Crystal record: BaSr3Ag4As2Sb2 (Cm)

BaSr3Ag4As2Sb2 was modelled from Ba2Ag2AsSb (P-6m2) by replacing 75% of the Ba by Sr in an ordered pattern.

How was it computed?
r2SCAN: meta-GGA DFT (VASP), gave the structure
PBEsol: plane-wave DFT (VASP), relaxed for itself
MACE-MPA-0: machine-learned potential, relaxed for itself

Computing times, on virtual CPUs of a shared Intel Xeon server
Method | k-points | One run
r2SCAN (VASP) | 7×7×7 | 6.4 min on 16 CPUs
PBEsol (VASP) | 7×7×7 | 3.1 min on 16 CPUs
MACE-MPA-0 | n/a | under 1 s on 1 CPU
One run is the wall time to compute the 12-atom cell from scratch, at fixed geometry with those k-points, plus any analysis of its bands, orbitals and charges, which differs between methods.

The density of states is a broadened average over interpolated bands, and can be 20% or more from the value at the Fermi level itself.

Where are the atoms?
data_BaSr3Ag4As2Sb2
_symmetry_space_group_name_H-M 'Cm'
_symmetry_Int_Tables_number 8
_cell_length_a 19.198
_cell_length_b 4.689
_cell_length_c 8.122
_cell_angle_alpha 90
_cell_angle_beta 115
_cell_angle_gamma 90
loop_
_atom_site_label
_atom_site_fract_x
_atom_site_fract_y
_atom_site_fract_z
As1 0.5016 0 0.1656
As2 0.0028 0 0.6722
Ag1 0.0054 0 0.3365
Ag2 0.5044 0 0.8396
Ag3 0.7447 0 0.412
Ag4 0.2453 0 0.9115
Sb1 0.2479 0 0.5829
Sb2 0.747 0 0.0787
Sr1 0.1205 0 0.1188
Sr2 0.6208 0 0.6225
Ba1 0.3802 0 0.3803
Sr3 0.8794 0 0.8793

What is known of its stability?
At 0 K, MACE-MPA-0 finds no imaginary vibration in a supercell of 48 atoms. Its r2SCAN energy of mixing from Ba2Ag2AsSb and Sr2Ag2AsSb in the P-6m2 structure is +4 meV/atom.

What does the calculation predict?
Property | r2SCAN | PBEsol | MACE-MPA-0
Formation energy (eV/atom) | −0.896 | −0.768 | −0.766
Volume per atom (Å³) | 27.61 | 26.56 | 27.80
Bulk modulus (GPa) | n/a | n/a | 42
Density of states within 0.4 eV of E_F (states/eV per atom) | 0.05 | 0.14 | n/a

It has no band gap in r2SCAN.